Relaxed structures: PbZrO3

In PbZrO3, every Pb atom was replaced by Mg, Ge, Sr or Ba. Each began in the structure of PbZrO3, and the atoms and the lattice relaxed within its symmetry.

BaZrO3 (Cmmm), held on the lattice of PbZrO3, relaxed in PBE (Quantum ESPRESSO):
{"group": "Cmmm", "cell": {"a": 5.925, "b": 6.082, "c": 4.163}, "sites": [["Ba", "2b", 0, 0.5, 0], ["O", "2a", 0, 0, 0], ["O", "4f", 0.25, 0.25, 0.5], ["Zr", "2d", 0, 0, 0.5]]}
